Relaxed structures: GaB2N2P

In GaB2N2P, every P atom was replaced by As or Sb. Each began in the structure of GaB2N2P, and the atoms and the lattice relaxed within its symmetry.

GaB2N2P (P3m1), relaxed in r2SCAN+rVV10 (our DFT code):
{"group": "P3m1", "cell": {"a": 2.676, "c": 20.645}, "sites": [["B", "1a", 0, 0, 0.0017], ["B", "1a", 0, 0, 0.3834], ["B", "1b", "1/3", "2/3", 0.1597], ["B", "1b", "1/3", "2/3", 0.845], ["Ga", "1a", 0, 0, 0.5902], ["Ga", "1b", "1/3", "2/3", 0.4655], ["N", "1b", "1/3", "2/3", 0.0015], ["N", "1c", "2/3", "1/3", 0.1594], ["N", "1c", "2/3", "1/3", 0.5307], ["N", "1c", "2/3", "1/3", 0.845], ["P", "1b", "1/3", "2/3", 0.3305], ["P", "1b", "1/3", "2/3", 0.6872]]}

GaB2N2P (P3m1), relaxed in LDA (VASP):
{"group": "P3m1", "cell": {"a": 2.657, "c": 20.303}, "sites": [["B", "1a", 0, 0, 0.0004], ["B", "1a", 0, 0, 0.3832], ["B", "1b", "1/3", "2/3", 0.1586], ["B", "1b", "1/3", "2/3", 0.8434], ["Ga", "1a", 0, 0, 0.593], ["Ga", "1b", "1/3", "2/3", 0.4664], ["N", "1b", "1/3", "2/3", 0.0002], ["N", "1c", "2/3", "1/3", 0.1584], ["N", "1c", "2/3", "1/3", 0.5325], ["N", "1c", "2/3", "1/3", 0.8436], ["P", "1b", "1/3", "2/3", 0.3287], ["P", "1b", "1/3", "2/3", 0.6918]]}

GaB2N2P (P3m1), relaxed in BEEF-vdW (VASP):
{"group": "P3m1", "cell": {"a": 2.69, "c": 21.986}, "sites": [["B", "1a", 0, 0, 0.3905], ["B", "1a", 0, 0, 0.9994], ["B", "1b", "1/3", "2/3", 0.1653], ["B", "1b", "1/3", "2/3", 0.8351], ["Ga", "1a", 0, 0, 0.5885], ["Ga", "1b", "1/3", "2/3", 0.4691], ["N", "1b", "1/3", "2/3", 0.9992], ["N", "1c", "2/3", "1/3", 0.1651], ["N", "1c", "2/3", "1/3", 0.5314], ["N", "1c", "2/3", "1/3", 0.8352], ["P", "1b", "1/3", "2/3", 0.3408], ["P", "1b", "1/3", "2/3", 0.6804]]}

GaB2N2As (P3m1), unstable to distortion according to a learned potential, relaxed in rVV10 (our DFT code):
{"group": "P3m1", "cell": {"a": 2.673, "c": 23.471}, "sites": [["As", "1b", "1/3", "2/3", 0.3022], ["As", "1b", "1/3", "2/3", 0.717], ["B", "1a", 0, 0, 0.0156], ["B", "1a", 0, 0, 0.3734], ["B", "1b", "1/3", "2/3", 0.1547], ["B", "1b", "1/3", "2/3", 0.8741], ["Ga", "1a", 0, 0, 0.5677], ["Ga", "1b", "1/3", "2/3", 0.4492], ["N", "1b", "1/3", "2/3", 0.0157], ["N", "1c", "2/3", "1/3", 0.1547], ["N", "1c", "2/3", "1/3", 0.5013], ["N", "1c", "2/3", "1/3", 0.8743]]}

GaB2N2As (P3m1), unstable to distortion according to a learned potential, relaxed in LDA (VASP):
{"group": "P3m1", "cell": {"a": 2.635, "c": 21.861}, "sites": [["As", "1b", "1/3", "2/3", 0.304], ["As", "1b", "1/3", "2/3", 0.7038], ["B", "1a", 0, 0, 0.0104], ["B", "1a", 0, 0, 0.3817], ["B", "1b", "1/3", "2/3", 0.156], ["B", "1b", "1/3", "2/3", 0.8635], ["Ga", "1a", 0, 0, 0.5768], ["Ga", "1b", "1/3", "2/3", 0.4579], ["N", "1b", "1/3", "2/3", 0.0105], ["N", "1c", "2/3", "1/3", 0.1558], ["N", "1c", "2/3", "1/3", 0.516], ["N", "1c", "2/3", "1/3", 0.8637]]}

GaB2N2As (P3m1), unstable to distortion according to a learned potential, relaxed in BEEF-vdW (VASP):
{"group": "P3m1", "cell": {"a": 2.664, "c": 24.517}, "sites": [["As", "1b", "1/3", "2/3", 0.3101], ["As", "1b", "1/3", "2/3", 0.7085], ["B", "1a", 0, 0, 0.0154], ["B", "1a", 0, 0, 0.378], ["B", "1b", "1/3", "2/3", 0.1631], ["B", "1b", "1/3", "2/3", 0.8672], ["Ga", "1a", 0, 0, 0.5615], ["Ga", "1b", "1/3", "2/3", 0.4501], ["N", "1b", "1/3", "2/3", 0.0155], ["N", "1c", "2/3", "1/3", 0.1631], ["N", "1c", "2/3", "1/3", 0.4999], ["N", "1c", "2/3", "1/3", 0.8674]]}

GaB2N2Sb (P3m1), unstable to distortion according to a learned potential, relaxed in r2SCAN+rVV10 (our DFT code):
{"group": "P3m1", "cell": {"a": 2.738, "c": 23.12}, "sites": [["B", "1a", 0, 0, 0.0135], ["B", "1a", 0, 0, 0.3836], ["B", "1b", "1/3", "2/3", 0.1529], ["B", "1b", "1/3", "2/3", 0.873], ["Ga", "1a", 0, 0, 0.5664], ["Ga", "1b", "1/3", "2/3", 0.455], ["N", "1b", "1/3", "2/3", 0.0137], ["N", "1c", "2/3", "1/3", 0.1527], ["N", "1c", "2/3", "1/3", 0.5067], ["N", "1c", "2/3", "1/3", 0.8733], ["Sb", "1b", "1/3", "2/3", 0.2991], ["Sb", "1b", "1/3", "2/3", 0.7102]]}

GaB2N2Sb (P3m1), unstable to distortion according to a learned potential, relaxed in rVV10 (our DFT code):
{"group": "P3m1", "cell": {"a": 2.772, "c": 23.888}, "sites": [["B", "1a", 0, 0, 0.0151], ["B", "1a", 0, 0, 0.3804], ["B", "1b", "1/3", "2/3", 0.1527], ["B", "1b", "1/3", "2/3", 0.8766], ["Ga", "1a", 0, 0, 0.5633], ["Ga", "1b", "1/3", "2/3", 0.4519], ["N", "1b", "1/3", "2/3", 0.0152], ["N", "1c", "2/3", "1/3", 0.1526], ["N", "1c", "2/3", "1/3", 0.5011], ["N", "1c", "2/3", "1/3", 0.8769], ["Sb", "1b", "1/3", "2/3", 0.2974], ["Sb", "1b", "1/3", "2/3", 0.7169]]}

GaB2N2Sb (P3m1), unstable to distortion according to a learned potential, relaxed in LDA (VASP):
{"group": "P3m1", "cell": {"a": 2.727, "c": 22.526}, "sites": [["B", "1a", 0, 0, 0.0136], ["B", "1a", 0, 0, 0.383], ["B", "1b", "1/3", "2/3", 0.1543], ["B", "1b", "1/3", "2/3", 0.8722], ["Ga", "1a", 0, 0, 0.5683], ["Ga", "1b", "1/3", "2/3", 0.4546], ["N", "1b", "1/3", "2/3", 0.0136], ["N", "1c", "2/3", "1/3", 0.1539], ["N", "1c", "2/3", "1/3", 0.5085], ["N", "1c", "2/3", "1/3", 0.8724], ["Sb", "1b", "1/3", "2/3", 0.2962], ["Sb", "1b", "1/3", "2/3", 0.7094]]}

GaB2N2Sb (P3m1), unstable to distortion according to a learned potential, relaxed in BEEF-vdW (VASP):
{"group": "P3m1", "cell": {"a": 2.761, "c": 24.847}, "sites": [["B", "1a", 0, 0, 0.0162], ["B", "1a", 0, 0, 0.3837], ["B", "1b", "1/3", "2/3", 0.1616], ["B", "1b", "1/3", "2/3", 0.8695], ["Ga", "1a", 0, 0, 0.5581], ["Ga", "1b", "1/3", "2/3", 0.4521], ["N", "1b", "1/3", "2/3", 0.0163], ["N", "1c", "2/3", "1/3", 0.1614], ["N", "1c", "2/3", "1/3", 0.4995], ["N", "1c", "2/3", "1/3", 0.8698], ["Sb", "1b", "1/3", "2/3", 0.3045], ["Sb", "1b", "1/3", "2/3", 0.7074]]}

GaB2N2As (P3m1), held on the lattice of GaB2N2P, relaxed in r2SCAN+rVV10 (our DFT code):
{"group": "P3m1", "cell": {"a": 2.676, "c": 20.64}, "sites": [["As", "1b", "1/3", "2/3", 0.3116], ["As", "1b", "1/3", "2/3", 0.6963], ["B", "1a", 0, 0, 0.0011], ["B", "1a", 0, 0, 0.3903], ["B", "1b", "1/3", "2/3", 0.1536], ["B", "1b", "1/3", "2/3", 0.8492], ["Ga", "1a", 0, 0, 0.5923], ["Ga", "1b", "1/3", "2/3", 0.4677], ["N", "1b", "1/3", "2/3", 0.0009], ["N", "1c", "2/3", "1/3", 0.1532], ["N", "1c", "2/3", "1/3", 0.5345], ["N", "1c", "2/3", "1/3", 0.8493]]}

GaB2N2As (P3m1), held on the lattice of GaB2N2P, relaxed in rVV10 (our DFT code):
{"group": "P3m1", "cell": {"a": 2.702, "c": 20.985}, "sites": [["As", "1b", "1/3", "2/3", 0.3077], ["As", "1b", "1/3", "2/3", 0.6997], ["B", "1a", 0, 0, 0.0024], ["B", "1a", 0, 0, 0.3882], ["B", "1b", "1/3", "2/3", 0.1528], ["B", "1b", "1/3", "2/3", 0.8524], ["Ga", "1a", 0, 0, 0.5914], ["Ga", "1b", "1/3", "2/3", 0.4655], ["N", "1b", "1/3", "2/3", 0.0023], ["N", "1c", "2/3", "1/3", 0.1524], ["N", "1c", "2/3", "1/3", 0.5327], ["N", "1c", "2/3", "1/3", 0.8526]]}

GaB2N2As (P3m1), held on the lattice of GaB2N2P, relaxed in LDA (VASP):
{"group": "P3m1", "cell": {"a": 2.658, "c": 20.283}, "sites": [["As", "1b", "1/3", "2/3", 0.3071], ["As", "1b", "1/3", "2/3", 0.7011], ["B", "1a", 0, 0, 0.0008], ["B", "1a", 0, 0, 0.389], ["B", "1b", "1/3", "2/3", 0.1538], ["B", "1b", "1/3", "2/3", 0.8491], ["Ga", "1a", 0, 0, 0.5939], ["Ga", "1b", "1/3", "2/3", 0.4671], ["N", "1b", "1/3", "2/3", 0.0006], ["N", "1c", "2/3", "1/3", 0.1532], ["N", "1c", "2/3", "1/3", 0.5349], ["N", "1c", "2/3", "1/3", 0.8495]]}

GaB2N2As (P3m1), held on the lattice of GaB2N2P, relaxed in BEEF-vdW (VASP):
{"group": "P3m1", "cell": {"a": 2.69, "c": 21.933}, "sites": [["As", "1b", "1/3", "2/3", 0.3165], ["As", "1b", "1/3", "2/3", 0.6896], ["B", "1a", 0, 0, 0.0027], ["B", "1a", 0, 0, 0.3928], ["B", "1b", "1/3", "2/3", 0.1605], ["B", "1b", "1/3", "2/3", 0.8448], ["Ga", "1a", 0, 0, 0.5872], ["Ga", "1b", "1/3", "2/3", 0.4673], ["N", "1b", "1/3", "2/3", 0.0026], ["N", "1c", "2/3", "1/3", 0.1602], ["N", "1c", "2/3", "1/3", 0.5307], ["N", "1c", "2/3", "1/3", 0.845]]}
